Relaxed structures: MgIn7

In MgIn7, one Mg atom in 4 was replaced by Al, Ca or Cd. All runs used one cell of 32 atoms, in which the atoms and the lattice relaxed.

MgIn7 (Fm-3m), relaxed in HISS:
{"group": "Fm-3m", "cell": {"a": 9.319}, "sites": [["In", "4b", 0, 0, 0.5], ["In", "24d", 0, 0.25, 0.25], ["Mg", "4a", 0, 0, 0]]}

MgIn7 (Fm-3m), relaxed in HSE06:
{"group": "Fm-3m", "cell": {"a": 9.369}, "sites": [["In", "4b", 0, 0, 0.5], ["In", "24d", 0, 0.25, 0.25], ["Mg", "4a", 0, 0, 0]]}

Al substituting for Mg in MgIn7 (Fm-3m), 1 in 4, relaxed in r2SCAN:
{"group": "Pm-3m", "cell": {"a": 9.314}, "sites": [["Al", "1a", 0, 0, 0], ["In", "1b", 0.5, 0.5, 0.5], ["In", "3d", 0, 0, 0.5], ["In", "12i", 0, 0.2487, 0.2487], ["In", "12j", 0.2506, 0.2506, 0.5], ["Mg", "3c", 0, 0.5, 0.5]]}

Al substituting for Mg in MgIn7 (Fm-3m), 1 in 4, relaxed in PBEsol:
{"group": "Pm-3m", "cell": {"a": 9.246}, "sites": [["Al", "1a", 0, 0, 0], ["In", "1b", 0.5, 0.5, 0.5], ["In", "3d", 0, 0, 0.5], ["In", "12i", 0, 0.2484, 0.2484], ["In", "12j", 0.2503, 0.2503, 0.5], ["Mg", "3c", 0, 0.5, 0.5]]}

Al substituting for Mg in MgIn7 (Fm-3m), 1 in 4, relaxed in HISS:
{"group": "Pm-3m", "cell": {"a": 9.314}, "sites": [["Al", "1a", 0, 0, 0], ["In", "1b", 0.5, 0.5, 0.5], ["In", "3d", 0, 0, 0.5], ["In", "12i", 0, 0.2485, 0.2485], ["In", "12j", 0.2506, 0.2506, 0.5], ["Mg", "3c", 0, 0.5, 0.5]]}

Al substituting for Mg in MgIn7 (Fm-3m), 1 in 4, relaxed in HSE06:
{"group": "Pm-3m", "cell": {"a": 9.364}, "sites": [["Al", "1a", 0, 0, 0], ["In", "1b", 0.5, 0.5, 0.5], ["In", "3d", 0, 0, 0.5], ["In", "12i", 0, 0.2487, 0.2487], ["In", "12j", 0.2506, 0.2506, 0.5], ["Mg", "3c", 0, 0.5, 0.5]]}

Ca substituting for Mg in MgIn7 (Fm-3m), 1 in 4, relaxed in r2SCAN:
{"group": "Pm-3m", "cell": {"a": 9.346}, "sites": [["Ca", "1a", 0, 0, 0], ["In", "1b", 0.5, 0.5, 0.5], ["In", "3d", 0, 0, 0.5], ["In", "12i", 0, 0.2543, 0.2543], ["In", "12j", 0.2505, 0.2505, 0.5], ["Mg", "3c", 0, 0.5, 0.5]]}

Ca substituting for Mg in MgIn7 (Fm-3m), 1 in 4, relaxed in PBEsol:
{"group": "Pm-3m", "cell": {"a": 9.271}, "sites": [["Ca", "1a", 0, 0, 0], ["In", "1b", 0.5, 0.5, 0.5], ["In", "3d", 0, 0, 0.5], ["In", "12i", 0, 0.2535, 0.2535], ["In", "12j", 0.2504, 0.2504, 0.5], ["Mg", "3c", 0, 0.5, 0.5]]}

Ca substituting for Mg in MgIn7 (Fm-3m), 1 in 4, relaxed in HISS:
{"group": "Pm-3m", "cell": {"a": 9.349}, "sites": [["Ca", "1a", 0, 0, 0], ["In", "1b", 0.5, 0.5, 0.5], ["In", "3d", 0, 0, 0.5], ["In", "12i", 0, 0.2544, 0.2544], ["In", "12j", 0.2507, 0.2507, 0.5], ["Mg", "3c", 0, 0.5, 0.5]]}

Ca substituting for Mg in MgIn7 (Fm-3m), 1 in 4, relaxed in HSE06:
{"group": "Pm-3m", "cell": {"a": 9.395}, "sites": [["Ca", "1a", 0, 0, 0], ["In", "1b", 0.5, 0.5, 0.5], ["In", "3d", 0, 0, 0.5], ["In", "12i", 0, 0.2543, 0.2543], ["In", "12j", 0.2506, 0.2506, 0.5], ["Mg", "3c", 0, 0.5, 0.5]]}

Cd substituting for Mg in MgIn7 (Fm-3m), 1 in 4, relaxed in r2SCAN:
{"group": "Pm-3m", "cell": {"a": 9.332}, "sites": [["Cd", "1a", 0, 0, 0], ["In", "1b", 0.5, 0.5, 0.5], ["In", "3d", 0, 0, 0.5], ["In", "12i", 0, 0.2514, 0.2514], ["In", "12j", 0.2512, 0.2512, 0.5], ["Mg", "3c", 0, 0.5, 0.5]]}

Cd substituting for Mg in MgIn7 (Fm-3m), 1 in 4, relaxed in PBEsol:
{"group": "Pm-3m", "cell": {"a": 9.261}, "sites": [["Cd", "1a", 0, 0, 0], ["In", "1b", 0.5, 0.5, 0.5], ["In", "3d", 0, 0, 0.5], ["In", "12i", 0, 0.2507, 0.2507], ["In", "12j", 0.2506, 0.2506, 0.5], ["Mg", "3c", 0, 0.5, 0.5]]}

Cd substituting for Mg in MgIn7 (Fm-3m), 1 in 4, relaxed in HISS:
{"group": "Pm-3m", "cell": {"a": 9.333}, "sites": [["Cd", "1a", 0, 0, 0], ["In", "1b", 0.5, 0.5, 0.5], ["In", "3d", 0, 0, 0.5], ["In", "12i", 0, 0.2513, 0.2513], ["In", "12j", 0.2507, 0.2507, 0.5], ["Mg", "3c", 0, 0.5, 0.5]]}

Cd substituting for Mg in MgIn7 (Fm-3m), 1 in 4, relaxed in HSE06:
{"group": "Pm-3m", "cell": {"a": 9.384}, "sites": [["Cd", "1a", 0, 0, 0], ["In", "1b", 0.5, 0.5, 0.5], ["In", "3d", 0, 0, 0.5], ["In", "12i", 0, 0.2516, 0.2516], ["In", "12j", 0.2509, 0.2509, 0.5], ["Mg", "3c", 0, 0.5, 0.5]]}
